Trigonal Ti2CuAl4 from first principles

This crystal was derived from Ni2CuAl4 (R-3m) by replacing Ni by Pt, then replacing Pt by Ti.

The geometry is from r2SCAN (VASP, 500 eV cutoff) under symmetry constraints. Values from the machine-learned potential SevenNet-0 follow a separate relaxation.

Computing times, on virtual CPUs of a shared Intel Xeon server
Method | k-points | One run
r2SCAN (VASP) | 11×11×11 | not given
r2SCAN (GPAW) | 11×11×11 | 7.9 min on 8 CPUs
mBEEF (VASP) | 11×11×11 | not given
SevenNet-0 | n/a | under 1 s on 1 CPU
One run is the wall time to compute the 7-atom cell from scratch, at fixed geometry with those k-points, plus any analysis of its bands, orbitals and charges, which differs between methods.

An atom moved by 0.9 Å as the cell relaxed, so its bonds may not be those that it was built with. A machine-learned potential finds that this structure, once disturbed, distorts and gains at least 89 meV per atom. The density of states is a broadened average over interpolated bands, and can be 20% or more from the value at the Fermi level itself.

Formation energy (eV/atom): r2SCAN gives −0.130, SevenNet-0 gives −0.237
Volume per atom (Å³): r2SCAN gives 15.41, SevenNet-0 gives 15.67
Density of states at E_F (states/eV per atom): r2SCAN gives 0.64

It has no band gap in r2SCAN, and the states at the Fermi level are mainly Ti d. RPA@r2SCAN in the program VASP has no result, as it didn't converge within the allowed steps.

At 0 K, SevenNet-0 finds almost no stiffness against one strain.

The crystal is trigonal (R-3m). Its primitive cell in extended XYZ format, in Å:
7
Lattice="4.353 0 0 -2.1765 -3.7698 0 0 2.5132 -6.5732" pbc="T T T"
Al 2.177 -1.257 -3.829
Al 0 0 -2.744
Al 2.177 1.257 -4.746
Al 0 -2.513 -1.827
Ti 2.177 -1.257 -0.967
Ti 0 0 -5.606
Cu 0 0 0